Relaxed structures: Hf3ZrS7Te

In Hf3ZrS7Te, one S atom in 28 (site 4 of 7) was replaced by P, As or Se. All runs used one cell of 48 atoms, in which the atoms and the lattice relaxed.

P substituting for S (site 4 of 7) in Hf3ZrS7Te (P3m1), 1 in 28, relaxed in r2SCAN+D3(BJ):
{"group": "P3m1", "cell": {"a": 7.341, "c": 23.917}, "sites": [["Hf", "1b", "1/3", "2/3", 0.0056], ["Hf", "1b", "1/3", "2/3", 0.2483], ["Hf", "1b", "1/3", "2/3", 0.4889], ["Hf", "3d", 0.3298, 0.1649, 0.2484], ["Hf", "3d", 0.3333, 0.1667, 0.0055], ["Hf", "3d", 0.3334, 0.1667, 0.4898], ["P", "1a", 0, 0, 0.3097], ["S", "1a", 0, 0, 0.0642], ["S", "1a", 0, 0, 0.5498], ["S", "1a", 0, 0, 0.8219], ["S", "1c", "2/3", "1/3", 0.1888], ["S", "1c", "2/3", "1/3", 0.4312], ["S", "1c", "2/3", "1/3", 0.9457], ["S", "3d", 0.0008, 0.5004, 0.5495], ["S", "3d", 0.0013, 0.5006, 0.3075], ["S", "3d", 0.166, 0.3321, 0.4309], ["S", "3d", 0.1667, 0.3334, 0.9457], ["S", "3d", 0.1676, 0.3352, 0.1883], ["S", "3d", 0.5, 0, 0.8219], ["S", "3d", 0.5, 0, 0.0642], ["Te", "1c", "2/3", "1/3", 0.6824], ["Te", "3d", 0.1667, 0.3334, 0.6825], ["Zr", "1b", "1/3", "2/3", 0.7652], ["Zr", "3d", 0.3333, 0.1667, 0.7652]]}

P substituting for S (site 4 of 7) in Hf3ZrS7Te (P3m1), 1 in 28, relaxed in rVV10:
{"group": "P3m1", "cell": {"a": 7.409, "c": 23.897}, "sites": [["Hf", "1b", "1/3", "2/3", 0.0059], ["Hf", "1b", "1/3", "2/3", 0.2481], ["Hf", "1b", "1/3", "2/3", 0.4881], ["Hf", "3d", 0.3293, 0.1646, 0.2482], ["Hf", "3d", 0.3333, 0.1667, 0.0059], ["Hf", "3d", 0.3336, 0.1668, 0.4894], ["P", "1a", 0, 0, 0.3105], ["S", "1a", 0, 0, 0.0655], ["S", "1a", 0, 0, 0.5504], ["S", "1a", 0, 0, 0.8233], ["S", "1c", "2/3", "1/3", 0.1877], ["S", "1c", "2/3", "1/3", 0.4299], ["S", "1c", "2/3", "1/3", 0.9451], ["S", "3d", 0.0011, 0.5005, 0.5501], ["S", "3d", 0.0012, 0.5006, 0.3082], ["S", "3d", 0.1658, 0.3317, 0.4296], ["S", "3d", 0.1667, 0.3334, 0.9451], ["S", "3d", 0.1676, 0.3353, 0.1871], ["S", "3d", 0.5, 0, 0.8233], ["S", "3d", 0.5, 0.0001, 0.0655], ["Te", "1c", "2/3", "1/3", 0.6812], ["Te", "3d", 0.1667, 0.3334, 0.6812], ["Zr", "1b", "1/3", "2/3", 0.7659], ["Zr", "3d", 0.3333, 0.1667, 0.7658]]}

P substituting for S (site 4 of 7) in Hf3ZrS7Te (P3m1), 1 in 28, relaxed in HSE06+D3(BJ):
{"group": "P3m1", "cell": {"a": 7.252, "c": 23.088}, "sites": [["Hf", "1b", "1/3", "2/3", 0.0049], ["Hf", "1b", "1/3", "2/3", 0.2487], ["Hf", "1b", "1/3", "2/3", 0.4895], ["Hf", "3d", 0.3289, 0.1644, 0.2489], ["Hf", "3d", 0.3334, 0.1667, 0.0049], ["Hf", "3d", 0.3334, 0.1667, 0.491], ["P", "1a", 0, 0, 0.3136], ["S", "1a", 0, 0, 0.0661], ["S", "1a", 0, 0, 0.5539], ["S", "1a", 0, 0, 0.8233], ["S", "1c", "2/3", "1/3", 0.1868], ["S", "1c", "2/3", "1/3", 0.4299], ["S", "1c", "2/3", "1/3", 0.9422], ["S", "3d", 0.0013, 0.5006, 0.3107], ["S", "3d", 0.0013, 0.5007, 0.5535], ["S", "3d", 0.1656, 0.3312, 0.4295], ["S", "3d", 0.1667, 0.3333, 0.9422], ["S", "3d", 0.1678, 0.3357, 0.1859], ["S", "3d", 0.5, 0.0001, 0.8233], ["S", "3d", 0.5, 0.0001, 0.0661], ["Te", "1c", "2/3", "1/3", 0.679], ["Te", "3d", 0.1667, 0.3334, 0.679], ["Zr", "1b", "1/3", "2/3", 0.7644], ["Zr", "3d", 0.3333, 0.1667, 0.7643]]}

As substituting for S (site 4 of 7) in Hf3ZrS7Te (P3m1), 1 in 28, relaxed in r2SCAN+D3(BJ):
{"group": "P3m1", "cell": {"a": 7.34, "c": 24.019}, "sites": [["As", "1a", 0, 0, 0.3145], ["Hf", "1b", "1/3", "2/3", 0.0048], ["Hf", "1b", "1/3", "2/3", 0.2477], ["Hf", "1b", "1/3", "2/3", 0.49], ["Hf", "3d", 0.3322, 0.1661, 0.2467], ["Hf", "3d", 0.3333, 0.1667, 0.0048], ["Hf", "3d", 0.3336, 0.1668, 0.491], ["S", "1a", 0, 0, 0.0633], ["S", "1a", 0, 0, 0.5506], ["S", "1a", 0, 0, 0.8219], ["S", "1c", "2/3", "1/3", 0.1876], ["S", "1c", "2/3", "1/3", 0.4324], ["S", "1c", "2/3", "1/3", 0.9452], ["S", "3d", 0, 0.5, 0.0633], ["S", "3d", 0.0007, 0.5003, 0.5505], ["S", "3d", 0.0008, 0.5004, 0.3064], ["S", "3d", 0.1661, 0.3322, 0.4323], ["S", "3d", "1/6", "1/3", 0.9452], ["S", "3d", 0.1675, 0.3349, 0.1876], ["S", "3d", 0.5, 0, 0.8219], ["Te", "1c", "2/3", "1/3", 0.6829], ["Te", "3d", 0.1667, 0.3334, 0.683], ["Zr", "1b", "1/3", "2/3", 0.7653], ["Zr", "3d", 0.3333, 0.1667, 0.7653]]}

As substituting for S (site 4 of 7) in Hf3ZrS7Te (P3m1), 1 in 28, relaxed in rVV10:
{"group": "P3m1", "cell": {"a": 7.407, "c": 24.009}, "sites": [["As", "1a", 0, 0, 0.3159], ["Hf", "1b", "1/3", "2/3", 0.0051], ["Hf", "1b", "1/3", "2/3", 0.2477], ["Hf", "1b", "1/3", "2/3", 0.489], ["Hf", "3d", 0.3323, 0.1661, 0.2462], ["Hf", "3d", 0.3333, 0.1667, 0.0051], ["Hf", "3d", 0.3339, 0.1669, 0.4908], ["S", "1a", 0, 0, 0.0645], ["S", "1a", 0, 0, 0.5513], ["S", "1a", 0, 0, 0.8233], ["S", "1c", "2/3", "1/3", 0.1863], ["S", "1c", "2/3", "1/3", 0.4311], ["S", "1c", "2/3", "1/3", 0.9447], ["S", "3d", 0, 0.5, 0.0645], ["S", "3d", 0.0005, 0.5002, 0.307], ["S", "3d", 0.0012, 0.5006, 0.551], ["S", "3d", 0.1657, 0.3314, 0.431], ["S", "3d", 0.1667, 0.3333, 0.9447], ["S", "3d", 0.1676, 0.3352, 0.1865], ["S", "3d", 0.5, 0, 0.8233], ["Te", "1c", "2/3", "1/3", 0.6817], ["Te", "3d", 0.1667, 0.3334, 0.6817], ["Zr", "1b", "1/3", "2/3", 0.766], ["Zr", "3d", 0.3333, 0.1667, 0.7659]]}

As substituting for S (site 4 of 7) in Hf3ZrS7Te (P3m1), 1 in 28, relaxed in HSE06+D3(BJ):
{"group": "P3m1", "cell": {"a": 7.255, "c": 23.197}, "sites": [["As", "1a", 0, 0, 0.3182], ["Hf", "1b", "1/3", "2/3", 0.0041], ["Hf", "1b", "1/3", "2/3", 0.2483], ["Hf", "1b", "1/3", "2/3", 0.4907], ["Hf", "3d", 0.3315, 0.1657, 0.247], ["Hf", "3d", 0.3334, 0.1667, 0.0041], ["Hf", "3d", 0.3337, 0.1668, 0.4922], ["S", "1a", 0, 0, 0.0651], ["S", "1a", 0, 0, 0.5546], ["S", "1a", 0, 0, 0.8231], ["S", "1c", "2/3", "1/3", 0.1855], ["S", "1c", "2/3", "1/3", 0.4311], ["S", "1c", "2/3", "1/3", 0.9419], ["S", "3d", 0, 0.5, 0.0651], ["S", "3d", 0.0005, 0.5002, 0.3095], ["S", "3d", 0.0012, 0.5006, 0.5543], ["S", "3d", 0.1657, 0.3314, 0.431], ["S", "3d", 0.1666, 0.3333, 0.9419], ["S", "3d", 0.1679, 0.3358, 0.1853], ["S", "3d", 0.5, 0, 0.8231], ["Te", "1c", "2/3", "1/3", 0.6797], ["Te", "3d", 0.1667, 0.3334, 0.6797], ["Zr", "1b", "1/3", "2/3", 0.7644], ["Zr", "3d", 0.3333, 0.1667, 0.7644]]}

Se substituting for S (site 4 of 7) in Hf3ZrS7Te (P3m1), 1 in 28, relaxed in r2SCAN+D3(BJ) (doubtful):
{"group": "P3m1", "cell": {"a": 7.348, "c": 24.127}, "sites": [["Hf", "1b", "1/3", "2/3", 0.0043], ["Hf", "1b", "1/3", "2/3", 0.2467], ["Hf", "1b", "1/3", "2/3", 0.4918], ["Hf", "3d", 0.3333, 0.1667, 0.0043], ["Hf", "3d", 0.3335, 0.1667, 0.4916], ["Hf", "3d", 0.3356, 0.1678, 0.246], ["S", "1a", 0, 0, 0.0629], ["S", "1a", 0, 0, 0.5505], ["S", "1a", 0, 0, 0.822], ["S", "1c", "2/3", "1/3", 0.1872], ["S", "1c", "2/3", "1/3", 0.4328], ["S", "1c", "2/3", "1/3", 0.9455], ["S", "3d", 0, 0.5, 0.822], ["S", "3d", 0.1663, 0.3326, 0.1879], ["S", "3d", 0.1667, 0.3334, 0.9455], ["S", "3d", 0.167, 0.3339, 0.4331], ["S", "3d", 0.5, 0, 0.0629], ["S", "3d", 0.5, 0.0001, 0.3051], ["S", "3d", 0.5002, 0.0004, 0.5506], ["Se", "1a", 0, 0, 0.3124], ["Te", "1c", "2/3", "1/3", 0.6839], ["Te", "3d", 0.1667, 0.3333, 0.6838], ["Zr", "1b", "1/3", "2/3", 0.7653], ["Zr", "3d", 0.3333, 0.1667, 0.7653]]}

Se substituting for S (site 4 of 7) in Hf3ZrS7Te (P3m1), 1 in 28, relaxed in rVV10:
{"group": "P3m1", "cell": {"a": 7.413, "c": 24.08}, "sites": [["Hf", "1b", "1/3", "2/3", 0.0048], ["Hf", "1b", "1/3", "2/3", 0.2469], ["Hf", "1b", "1/3", "2/3", 0.4912], ["Hf", "3d", 0.3333, 0.1667, 0.0048], ["Hf", "3d", 0.3335, 0.1668, 0.4909], ["Hf", "3d", 0.3356, 0.1678, 0.2458], ["S", "1a", 0, 0, 0.0644], ["S", "1a", 0, 0, 0.551], ["S", "1a", 0, 0, 0.8234], ["S", "1c", "2/3", "1/3", 0.1861], ["S", "1c", "2/3", "1/3", 0.4312], ["S", "1c", "2/3", "1/3", 0.945], ["S", "3d", 0, 0.5, 0.0644], ["S", "3d", 0, 0.5, 0.8234], ["S", "3d", 0.1663, 0.3327, 0.1868], ["S", "3d", 0.1667, 0.3334, 0.945], ["S", "3d", 0.167, 0.334, 0.4315], ["S", "3d", 0.5001, 0.0002, 0.3061], ["S", "3d", 0.5002, 0.0004, 0.5511], ["Se", "1a", 0, 0, 0.3138], ["Te", "1c", "2/3", "1/3", 0.6823], ["Te", "3d", 0.1667, 0.3333, 0.6823], ["Zr", "1b", "1/3", "2/3", 0.766], ["Zr", "3d", 0.3333, 0.1667, 0.766]]}

Se substituting for S (site 4 of 7) in Hf3ZrS7Te (P3m1), 1 in 28, relaxed in HSE06+D3(BJ):
{"group": "P3m1", "cell": {"a": 7.271, "c": 23.248}, "sites": [["Hf", "1b", "1/3", "2/3", 0.0036], ["Hf", "1b", "1/3", "2/3", 0.2473], ["Hf", "1b", "1/3", "2/3", 0.4931], ["Hf", "3d", 0.3333, 0.1667, 0.0036], ["Hf", "3d", 0.3335, 0.1668, 0.4927], ["Hf", "3d", 0.3356, 0.1678, 0.2464], ["S", "1a", 0, 0, 0.0649], ["S", "1a", 0, 0, 0.5542], ["S", "1a", 0, 0, 0.8232], ["S", "1c", "2/3", "1/3", 0.1849], ["S", "1c", "2/3", "1/3", 0.4313], ["S", "1c", "2/3", "1/3", 0.9423], ["S", "3d", 0, 0.5, 0.0649], ["S", "3d", 0, 0.5, 0.8232], ["S", "3d", 0.1665, 0.333, 0.1857], ["S", "3d", 0.1667, 0.3334, 0.9423], ["S", "3d", 0.1671, 0.3342, 0.4317], ["S", "3d", 0.5002, 0.0004, 0.3083], ["S", "3d", 0.5003, 0.0006, 0.5545], ["Se", "1a", 0, 0, 0.3154], ["Te", "1c", "2/3", "1/3", 0.6807], ["Te", "3d", 0.1666, 0.3333, 0.6807], ["Zr", "1b", "1/3", "2/3", 0.7643], ["Zr", "3d", 0.3333, 0.1667, 0.7643]]}
